Relaxed structures from a DFT study of F on P's site in BP (F-43m); neutral, F relaxed off the site

They can include metastable forms, forms that only their symmetry keeps from distorting, and reference structures, such as a clean host or a free molecule. Many lattices were held, and may come from another functional.

A supercell with the defect (32 B, 1 F and 31 P atoms), relaxed in r2SCAN:
64
Lattice="0 9.0641 0 -9.0641 0 0 0 0 9.0641" pbc="T T T"
B -4.532 4.537 0.003
B -6.797 6.801 0.005
B -2.271 6.798 0.003
B -4.535 9.063 0.005
P -3.401 1.133 1.132
P -5.675 3.395 1.14
P -1.133 3.399 1.12
P -7.932 5.667 1.132
P -3.401 5.666 1.134
P -5.65 7.915 1.139
P -1.129 7.94 1.14
F -7.6 0.8 1.464
B -2.269 0.001 2.265
B -4.535 2.261 2.267
B -6.8 4.535 2.265
B -2.273 4.538 2.261
B -9.059 6.801 2.267
B -4.525 6.791 2.27
B -6.761 9.027 2.303
B -0.145 2.411 2.391
P -5.65 1.127 3.414
P -1.129 1.125 3.389
P -7.924 3.395 3.389
P -3.399 3.397 3.394
P -5.664 5.662 3.401
P -1.132 5.664 3.394
P -7.925 7.915 3.414
P -3.396 7.929 3.401
B -6.797 2.261 4.529
B -2.271 2.263 4.532
B -9.061 4.537 4.532
B -4.532 4.529 4.532
B -6.794 6.791 4.539
B -2.263 6.798 4.532
B -9.059 9.063 4.529
B -4.526 9.06 4.538
P -7.932 1.133 5.663
P -3.401 1.132 5.663
P -5.67 3.397 5.665
P -1.133 3.398 5.661
P -7.93 5.666 5.663
P -3.399 5.664 5.665
P -5.664 7.929 5.668
P -1.132 7.936 5.665
B -6.8 0.001 6.795
B -2.273 0.005 6.791
B -4.532 2.263 6.793
B -0.001 2.267 6.793
B -6.803 4.538 6.792
B -2.266 4.532 6.798
B -9.061 6.798 6.793
B -4.532 6.798 6.801
P -5.675 1.125 7.935
P -1.133 1.146 7.931
P -7.944 3.399 7.931
P -3.403 3.398 7.931
P -5.67 5.664 7.932
P -1.133 5.669 7.931
P -7.924 7.94 7.935
P -3.399 7.936 7.932
B -6.673 2.411 8.919
B -0.146 8.939 8.918
B -2.271 2.267 9.063
B -0.001 4.537 9.063

A supercell with the defect (108 B, 1 F and 107 P atoms), relaxed in r2SCAN:
216
Lattice="0 13.5962 0 -13.5962 0 0 0 0 13.5962" pbc="T T T"
B -4.533 0.001 0
B -6.799 2.265 0.001
B -9.061 4.537 0.003
B -11.331 6.8 0
B -6.798 6.8 0
B -9.064 9.065 0
B -4.534 9.064 0
B 0.001 9.066 0.001
B -11.327 11.332 0.005
B -6.799 11.331 0
B -2.27 11.328 0.003
B -9.066 13.594 0.005
P -7.932 1.132 1.134
P -3.401 1.134 1.132
P -10.207 3.394 1.141
P -5.666 3.399 1.132
P -1.134 3.4 1.12
P -12.465 5.666 1.132
P -7.929 5.668 1.135
P -3.406 5.672 1.13
P -10.197 7.931 1.133
P -5.666 7.931 1.133
P -1.134 7.932 1.132
P -12.462 10.198 1.134
P -7.925 10.191 1.135
P -3.403 10.194 1.135
P -10.177 12.443 1.14
P -5.666 12.463 1.133
P -1.129 12.472 1.141
F -12.125 0.794 1.472
B -6.798 -0.001 2.267
B -2.269 0.002 2.264
B -9.066 2.261 2.269
B -4.533 2.266 2.265
B -11.332 4.536 2.264
B -6.798 4.533 2.266
B -2.275 4.542 2.26
B -9.064 6.799 2.266
B -4.535 6.801 2.265
B 0 6.8 2.265
B -11.329 9.064 2.267
B -6.795 9.061 2.266
B -2.267 9.064 2.266
B -13.59 11.332 2.269
B -9.051 11.318 2.271
B -4.532 11.33 2.266
B -11.286 13.553 2.309
B -0.146 2.412 2.389
P -10.177 1.126 3.419
P -5.666 1.133 3.399
P -1.129 1.125 3.39
P -12.455 3.394 3.39
P -7.933 3.399 3.397
P -3.398 3.397 3.395
P -10.198 5.665 3.399
P -5.665 5.665 3.399
P -1.132 5.663 3.395
P -12.463 7.931 3.399
P -7.93 7.929 3.4
P -3.399 7.93 3.399
P -10.194 10.192 3.403
P -5.664 10.195 3.4
P -1.134 10.199 3.397
P -12.456 12.443 3.419
P -7.926 12.459 3.403
P -3.4 12.464 3.399
B -4.532 0 4.532
B -11.327 2.261 4.53
B -6.799 2.266 4.531
B -2.27 2.263 4.534
B -13.592 4.537 4.534
B -9.065 4.532 4.531
B -4.531 4.531 4.53
B -11.33 6.799 4.532
B -6.797 6.797 4.532
B -2.265 6.798 4.53
B -9.061 9.061 4.534
B -4.53 9.064 4.532
B 0.001 9.065 4.531
B -11.325 11.318 4.544
B -6.795 11.328 4.534
B -2.266 11.331 4.531
B -13.59 13.594 4.53
B -9.051 13.591 4.544
P -12.462 1.132 5.665
P -7.925 1.131 5.672
P -3.403 1.131 5.668
P -10.199 3.399 5.664
P -5.666 3.399 5.664
P -1.131 3.396 5.662
P -12.462 5.668 5.668
P -7.931 5.664 5.665
P -3.398 5.664 5.663
P -10.197 7.929 5.667
P -5.664 7.93 5.665
P -1.133 7.931 5.664
P -12.462 10.191 5.672
P -7.93 10.195 5.667
P -3.399 10.197 5.665
P -10.194 12.459 5.67
P -5.664 12.462 5.667
P -1.134 12.465 5.664
B -11.329 -0.001 6.798
B -6.795 0 6.801
B -2.267 0 6.798
B -9.064 2.266 6.797
B -4.534 2.266 6.798
B 0.001 2.265 6.797
B -11.33 4.533 6.798
B -6.798 4.532 6.797
B -2.265 4.532 6.795
B -9.064 6.797 6.799
B -4.531 6.798 6.797
B 0 6.8 6.798
B -11.33 9.061 6.801
B -6.797 9.063 6.799
B -2.265 9.065 6.797
B -9.061 11.328 6.801
B -4.53 11.33 6.799
B 0.001 11.331 6.797
P -10.197 1.133 7.931
P -5.666 1.133 7.931
P -1.134 1.134 7.93
P -12.464 3.399 7.93
P -7.932 3.399 7.931
P -3.4 3.4 7.929
P -10.198 5.665 7.932
P -5.666 5.665 7.931
P -1.134 5.666 7.929
P -12.464 7.931 7.931
P -7.931 7.93 7.932
P -3.399 7.931 7.931
P -10.197 10.195 7.933
P -5.664 10.197 7.932
P -1.133 10.198 7.931
P -12.463 12.463 7.931
P -7.93 12.462 7.933
P -3.399 12.464 7.932
B -9.064 0 9.063
B -4.535 0.001 9.061
B 0 0.001 9.062
B -11.331 2.266 9.062
B -6.798 2.266 9.062
B -2.268 2.268 9.061
B -9.066 4.531 9.065
B -4.533 4.533 9.063
B -0.001 4.534 9.061
B -11.331 6.801 9.061
B -6.798 6.798 9.065
B -2.266 6.799 9.063
B -9.064 9.064 9.065
B -4.531 9.065 9.065
B 0 9.064 9.062
B -11.33 11.33 9.063
B -6.797 11.33 9.065
B -2.265 11.332 9.065
P -12.465 1.134 10.196
P -7.929 1.131 10.194
P -3.406 1.136 10.191
P -10.201 3.397 10.199
P -5.667 3.4 10.197
P -1.135 3.401 10.195
P -12.467 5.672 10.191
P -7.934 5.664 10.199
P -3.401 5.666 10.196
P -10.198 7.93 10.198
P -5.666 7.931 10.198
P -1.134 7.933 10.197
P -12.462 10.194 10.194
P -7.931 10.197 10.198
P -3.398 10.199 10.199
P -10.198 12.464 10.197
P -5.665 12.464 10.198
P -1.132 12.467 10.199
B -11.332 0.002 11.327
B -6.798 0 11.329
B -2.275 0.006 11.321
B -9.061 2.263 11.325
B -4.534 2.268 11.328
B -0.002 2.269 11.324
B -11.336 4.542 11.321
B -6.801 4.532 11.331
B -2.268 4.534 11.328
B -9.066 6.798 11.331
B -4.533 6.799 11.329
B -0.001 6.801 11.328
B -11.33 9.064 11.329
B -6.798 9.065 11.33
B -2.265 9.067 11.331
B -13.592 11.328 11.325
B -9.065 11.331 11.33
B -4.531 11.332 11.331
P -10.207 1.125 12.468
P -5.666 1.134 12.463
P -1.134 1.146 12.462
P -12.477 3.4 12.462
P -7.935 3.396 12.466
P -3.401 3.401 12.461
P -10.201 5.663 12.465
P -5.667 5.666 12.463
P -1.135 5.667 12.461
P -12.464 7.932 12.463
P -7.932 7.931 12.464
P -3.4 7.933 12.463
P -10.199 10.199 12.463
P -5.666 10.198 12.464
P -1.131 10.201 12.466
P -12.455 12.472 12.468
P -7.933 12.465 12.463
P -3.398 12.467 12.465
B -11.207 2.412 13.45
B -0.146 13.473 13.45
B -2.271 2.269 13.594
B -4.534 4.534 13.594
B -0.002 4.538 13.594
B -2.268 6.801 13.594

A supercell with the defect (32 B, 1 F and 31 P atoms), relaxed in HSE06 with r2SCAN's correction to the forces for the k-mesh:
64
Lattice="0 9.0329 0 -9.0329 0 0 0 0 9.0329" pbc="T T T"
B -4.518 -0.001 0.004
B -4.517 4.522 0.002
B -6.771 6.779 0.004
B -2.26 6.778 0.002
P -3.391 1.128 1.13
P -5.656 3.382 1.14
P -1.133 3.389 1.114
P -7.906 5.646 1.13
P -3.39 5.646 1.131
P -5.63 7.885 1.137
P -1.127 7.912 1.14
F -7.575 0.792 1.465
B -2.26 0.002 2.256
B -4.518 2.254 2.259
B -6.774 4.522 2.256
B -2.263 4.524 2.251
B -9.026 6.779 2.259
B -4.507 6.768 2.262
B -6.738 8.997 2.294
B -0.136 2.397 2.369
P -5.63 1.121 3.405
P -1.127 1.118 3.379
P -7.895 3.383 3.379
P -3.387 3.384 3.383
P -5.644 5.641 3.391
P -1.129 5.643 3.383
P -7.898 7.885 3.406
P -3.385 7.9 3.391
B -9.026 -0.001 4.512
B -6.771 2.254 4.513
B -2.26 2.256 4.514
B -9.028 4.521 4.514
B -4.514 4.514 4.516
B -6.768 6.768 4.523
B -2.252 6.775 4.516
B -4.507 9.029 4.523
P -7.906 1.128 5.645
P -3.39 1.127 5.645
P -5.652 3.384 5.648
P -1.13 3.386 5.641
P -7.904 5.645 5.646
P -3.388 5.644 5.648
P -1.129 7.908 5.648
P -5.644 7.9 5.65
B -6.774 0.002 6.769
B -2.263 0.007 6.767
B -4.517 2.256 6.77
B 0 2.262 6.767
B -6.779 4.524 6.767
B -2.257 4.518 6.773
B -9.028 6.778 6.77
B -4.514 6.775 6.778
P -5.656 1.119 7.909
P -1.133 1.144 7.903
P -7.921 3.388 7.903
P -3.394 3.386 7.905
P -5.652 5.643 7.907
P -1.13 5.65 7.905
P -7.895 7.912 7.909
P -3.387 7.908 7.907
B -6.663 2.395 8.896
B -0.136 8.922 8.894
B -2.264 2.262 9.03
B 0 4.525 9.029

A supercell with the defect (32 B, 1 F and 31 P atoms), relaxed in PBEsol with r2SCAN's correction to the forces for the k-mesh:
64
Lattice="0 9.0421 0 -9.0421 0 0 0 0 9.0421" pbc="T T T"
B -4.521 4.526 0.002
B -6.778 6.785 0.003
B -2.262 6.784 0.002
B -4.521 9.041 0.003
P -3.394 1.129 1.132
P -5.661 3.385 1.142
P -1.131 3.389 1.117
P -7.913 5.652 1.132
P -3.393 5.651 1.133
P -5.64 7.898 1.137
P -1.128 7.919 1.142
F -7.601 0.816 1.444
B -2.263 0.001 2.259
B -4.521 2.257 2.262
B -6.78 4.527 2.259
B -2.264 4.527 2.255
B -9.036 6.785 2.262
B -4.514 6.778 2.264
B -6.752 9.016 2.287
B -0.128 2.391 2.371
P -5.64 1.124 3.405
P -1.128 1.119 3.384
P -7.903 3.385 3.384
P -3.39 3.387 3.388
P -5.65 5.648 3.395
P -1.129 5.648 3.388
P -7.908 7.898 3.405
P -3.39 7.908 3.395
B -6.778 2.257 4.518
B -2.262 2.258 4.519
B -9.037 4.526 4.519
B -4.519 4.518 4.521
B -6.775 6.778 4.525
B -2.255 6.782 4.521
B -9.036 9.041 4.518
B -4.514 9.038 4.525
P -1.131 3.389 5.648
P -7.913 1.129 5.651
P -3.393 1.128 5.651
P -5.657 3.387 5.655
P -3.391 5.649 5.654
P -7.912 5.651 5.651
P -5.65 7.908 5.655
P -1.129 7.915 5.655
B -6.78 0.001 6.776
B -2.264 0.006 6.776
B -4.521 2.258 6.777
B 0 2.263 6.774
B -6.785 4.527 6.776
B -2.259 4.522 6.781
B -9.037 6.784 6.777
B -4.519 6.782 6.784
P -5.661 1.119 7.917
P -1.131 1.144 7.914
P -7.928 3.389 7.914
P -3.397 3.389 7.914
P -5.657 5.648 7.915
P -1.131 5.655 7.914
P -7.903 7.919 7.917
P -3.39 7.915 7.915
B -6.669 2.391 8.911
B -0.128 8.932 8.911
B -2.265 2.263 9.039
B 0 4.528 9.039
